Relaxed structures: Cd8S7Se

One point defect at a time was put into Cd8S7Se: S vacancy (site 2 of 5); Cd vacancy (site 1 of 6); Cd vacancy (site 5 of 6). The perfect cell has 32 atoms. Its lattice was held, and the atoms relaxed.

A neutral S vacancy (site 2 of 5) in Cd8S7Se (Pmm2), 32-atom cell, relaxed in r2SCAN:
{"group": "Amm2", "cell": {"a": 8.361, "b": 8.359, "c": 23.619}, "sites": [["Cd", "4c", 0.2528, 0, 0.249], ["Cd", "4c", 0.2541, 0, 0.501], ["Cd", "4c", 0.2633, 0, 0.0076], ["Cd", "4c", 0.2842, 0, 0.7379], ["Cd", "4d", 0, 0.2381, 0.8672], ["Cd", "4d", 0, 0.2472, 0.626], ["Cd", "4e", 0.5, 0.2155, 0.6371], ["Cd", "4e", 0.5, 0.2476, 0.8742], ["S", "2a", 0, 0, 0.1875], ["S", "2a", 0, 0, 0.6893], ["S", "2b", 0.5, 0, 0.1856], ["S", "2b", 0.5, 0, 0.4359], ["S", "2b", 0.5, 0, 0.9389], ["S", "8f", 0.2574, 0.2408, 0.8071], ["S", "8f", 0.2593, 0.2429, 0.5679], ["Se", "2a", 0, 0, 0.4328], ["Se", "2a", 0, 0, 0.9422]]}

A neutral S vacancy (site 2 of 5) in Cd8S7Se (Pmm2), 32-atom cell, relaxed in PBEsol:
{"group": "Amm2", "cell": {"a": 8.287, "b": 8.284, "c": 23.405}, "sites": [["Cd", "4c", 0.2529, 0, 0.249], ["Cd", "4c", 0.2542, 0, 0.5011], ["Cd", "4c", 0.2638, 0, 0.0078], ["Cd", "4c", 0.2854, 0, 0.7376], ["Cd", "4d", 0, 0.2377, 0.867], ["Cd", "4d", 0, 0.247, 0.626], ["Cd", "4e", 0.5, 0.2144, 0.6375], ["Cd", "4e", 0.5, 0.2478, 0.8741], ["S", "2a", 0, 0, 0.1875], ["S", "2a", 0, 0, 0.6894], ["S", "2b", 0.5, 0, 0.1856], ["S", "2b", 0.5, 0, 0.4359], ["S", "2b", 0.5, 0, 0.9388], ["S", "8f", 0.2575, 0.2404, 0.8069], ["S", "8f", 0.2596, 0.2427, 0.5681], ["Se", "2a", 0, 0, 0.4327], ["Se", "2a", 0, 0, 0.9424]]}

A neutral S vacancy (site 2 of 5) in Cd8S7Se (Pmm2), 32-atom cell, relaxed in r2SCAN+D3(BJ)-ATM:
{"group": "Amm2", "cell": {"a": 8.329, "b": 8.327, "c": 23.525}, "sites": [["Cd", "4c", 0.2531, 0, 0.249], ["Cd", "4c", 0.2536, 0, 0.5009], ["Cd", "4c", 0.2637, 0, 0.0081], ["Cd", "4c", 0.2869, 0, 0.7371], ["Cd", "4d", 0, 0.2369, 0.8668], ["Cd", "4d", 0, 0.2468, 0.6261], ["Cd", "4e", 0.5, 0.2132, 0.6378], ["Cd", "4e", 0.5, 0.2474, 0.8741], ["S", "2a", 0, 0, 0.1875], ["S", "2a", 0, 0, 0.6898], ["S", "2b", 0.5, 0, 0.1853], ["S", "2b", 0.5, 0, 0.4358], ["S", "2b", 0.5, 0, 0.939], ["S", "8f", 0.2577, 0.2399, 0.8068], ["S", "8f", 0.2599, 0.2422, 0.5682], ["Se", "2a", 0, 0, 0.4323], ["Se", "2a", 0, 0, 0.9426]]}

A neutral Cd vacancy (site 1 of 6) in Cd8S7Se (Pmm2), 32-atom cell, relaxed in r2SCAN:
31
Lattice="8.3586 0 0 0 -8.3614 0 -4.1793 0 -11.8093" pbc="T T T"
Se 0 -0.174 -10.518
S 0 -4.165 -10.357
S 4.179 -4.159 -10.32
Se 4.179 0 -10.331
Cd -2.044 -4.18 -8.902
Cd 2.044 -4.18 -8.902
Cd -1.995 -0.016 -8.813
Cd 1.995 -0.016 -8.813
S -2.075 -6.265 -7.367
S 2.075 -6.265 -7.367
S -2.082 -2.114 -7.353
S 2.082 -2.114 -7.353
Cd 0 -6.256 -5.863
Cd 4.179 -6.279 -5.901
Cd 0 -2.093 -5.867
Cd 4.179 -2.079 -5.89
S 0 -8.356 -4.405
S 4.179 -8.355 -4.415
S 0 -4.172 -4.391
S 4.179 -4.181 -4.438
Cd 2.114 -4.102 -2.919
Cd 6.245 -4.102 -2.919
Cd 2.094 -0.045 -2.899
Cd 6.265 -0.045 -2.899
S 2.097 -6.244 -1.512
S 6.262 -6.244 -1.512
S 2.146 -2.081 -1.431
S 6.213 -2.081 -1.431
Cd 0 -6.19 -0.053
Cd 0 -2.143 -0.12
Cd 4.179 -6.21 -0.011

A neutral Cd vacancy (site 1 of 6) in Cd8S7Se (Pmm2), 32-atom cell, relaxed in PBEsol:
31
Lattice="8.2839 0 0 0 -8.2865 0 -4.1419 0 -11.7023" pbc="T T T"
Cd 0 -6.162 -11.689
Se 0 -0.218 -10.459
S 0 -4.099 -10.284
S 4.142 -4.115 -10.229
Se 4.142 -0.004 -10.239
Cd -2.018 -4.145 -8.828
Cd 2.018 -4.145 -8.828
Cd -1.961 -0.018 -8.743
Cd 1.961 -0.018 -8.743
S -2.053 -6.211 -7.307
S 2.053 -6.211 -7.307
S -2.063 -2.097 -7.29
S 2.063 -2.097 -7.29
Cd 4.142 -6.224 -5.855
Cd 0 -6.197 -5.806
Cd 0 -2.074 -5.814
Cd 4.142 -2.059 -5.836
S 0 -8.281 -4.36
S 4.142 -8.278 -4.373
S 4.142 -4.144 -4.396
S 0 -4.131 -4.341
Cd 2.097 -4.057 -2.883
Cd 6.187 -4.057 -2.883
Cd 2.074 -0.048 -2.867
Cd 6.21 -0.048 -2.867
S 2.083 -6.187 -1.492
S 6.201 -6.187 -1.492
S 2.156 -2.057 -1.394
S 6.128 -2.057 -1.394
Cd 0 -6.133 -0.051
Cd 0 -2.123 -0.139

A neutral Cd vacancy (site 1 of 6) in Cd8S7Se (Pmm2), 32-atom cell, relaxed in r2SCAN+D3(BJ)-ATM:
31
Lattice="8.3269 0 0 0 -8.3292 0 -4.1634 0 -11.7625" pbc="T T T"
Se 0 -0.203 -10.506
S 0 -4.121 -10.342
S 4.163 -4.141 -10.278
Se 4.163 0 -10.288
Cd -2.028 -4.162 -8.875
Cd 2.028 -4.162 -8.875
Cd -1.975 -0.018 -8.787
Cd 1.975 -0.018 -8.787
S -2.06 -6.241 -7.345
S 2.06 -6.241 -7.345
S -2.071 -2.106 -7.326
S 2.071 -2.106 -7.326
Cd 4.163 -6.256 -5.891
Cd 4.163 -2.07 -5.871
Cd 0 -6.231 -5.829
Cd 0 -2.085 -5.838
S 0 -8.325 -4.377
S 4.163 -8.321 -4.4
S 0 -4.153 -4.36
S 4.163 -4.166 -4.425
Cd 2.113 -4.08 -2.899
Cd 6.214 -4.08 -2.899
Cd 2.091 -0.052 -2.88
Cd 6.236 -0.052 -2.88
S 2.091 -6.22 -1.504
S 6.236 -6.22 -1.504
S 2.163 -2.073 -1.4
S 6.164 -2.073 -1.4
Cd 0 -6.165 -0.053
Cd 0 -2.134 -0.128
Cd 4.163 -6.188 -0.001

A neutral Cd vacancy (site 5 of 6) in Cd8S7Se (Pmm2), 32-atom cell, relaxed in r2SCAN:
{"group": "Amm2", "cell": {"a": 8.361, "b": 8.359, "c": 23.619}, "sites": [["Cd", "2a", 0, 0, 0.1229], ["Cd", "2a", 0, 0, 0.3756], ["Cd", "2a", 0, 0, 0.8763], ["Cd", "2b", 0.5, 0, 0.1252], ["Cd", "2b", 0.5, 0, 0.3748], ["Cd", "2b", 0.5, 0, 0.6241], ["Cd", "2b", 0.5, 0, 0.8772], ["Cd", "8f", 0.2485, 0.2479, 0.7497], ["Cd", "8f", 0.2497, 0.2421, 0.5021], ["S", "4c", 0.2483, 0, 0.565], ["S", "4c", 0.2493, 0, 0.3122], ["S", "4c", 0.2513, 0, 0.814], ["S", "4c", 0.2522, 0, 0.0611], ["S", "4d", 0, 0.2493, 0.4383], ["S", "4e", 0.5, 0.248, 0.4382], ["S", "4e", 0.5, 0.2498, 0.688], ["Se", "4d", 0, 0.2288, 0.6814]]}

A neutral Cd vacancy (site 5 of 6) in Cd8S7Se (Pmm2), 32-atom cell, relaxed in PBEsol:
{"group": "Amm2", "cell": {"a": 8.287, "b": 8.284, "c": 23.405}, "sites": [["Cd", "2a", 0, 0, 0.1238], ["Cd", "2a", 0, 0, 0.3755], ["Cd", "2a", 0, 0, 0.8764], ["Cd", "2b", 0.5, 0, 0.1254], ["Cd", "2b", 0.5, 0, 0.3745], ["Cd", "2b", 0.5, 0, 0.6232], ["Cd", "2b", 0.5, 0, 0.8775], ["Cd", "8f", 0.2472, 0.2476, 0.7493], ["Cd", "8f", 0.2497, 0.2411, 0.5025], ["S", "4c", 0.2442, 0, 0.5663], ["S", "4c", 0.2489, 0, 0.3118], ["S", "4c", 0.2514, 0, 0.814], ["S", "4c", 0.2518, 0, 0.0613], ["S", "4d", 0, 0.2491, 0.4385], ["S", "4e", 0.5, 0.2474, 0.4385], ["S", "4e", 0.5, 0.2491, 0.6879], ["Se", "4d", 0, 0.2236, 0.68]]}

A neutral Cd vacancy (site 5 of 6) in Cd8S7Se (Pmm2), 32-atom cell, relaxed in r2SCAN+D3(BJ)-ATM:
{"group": "Amm2", "cell": {"a": 8.329, "b": 8.327, "c": 23.525}, "sites": [["Cd", "2a", 0, 0, 0.1233], ["Cd", "2a", 0, 0, 0.3754], ["Cd", "2a", 0, 0, 0.8764], ["Cd", "2b", 0.5, 0, 0.1252], ["Cd", "2b", 0.5, 0, 0.3745], ["Cd", "2b", 0.5, 0, 0.6236], ["Cd", "2b", 0.5, 0, 0.8777], ["Cd", "8f", 0.2477, 0.2474, 0.7494], ["Cd", "8f", 0.2493, 0.2412, 0.5024], ["S", "4c", 0.245, 0, 0.5661], ["S", "4c", 0.249, 0, 0.3118], ["S", "4c", 0.2516, 0, 0.8141], ["S", "4c", 0.252, 0, 0.0611], ["S", "4d", 0, 0.249, 0.4383], ["S", "4e", 0.5, 0.2472, 0.4385], ["S", "4e", 0.5, 0.2495, 0.6879], ["Se", "4d", 0, 0.2258, 0.6804]]}
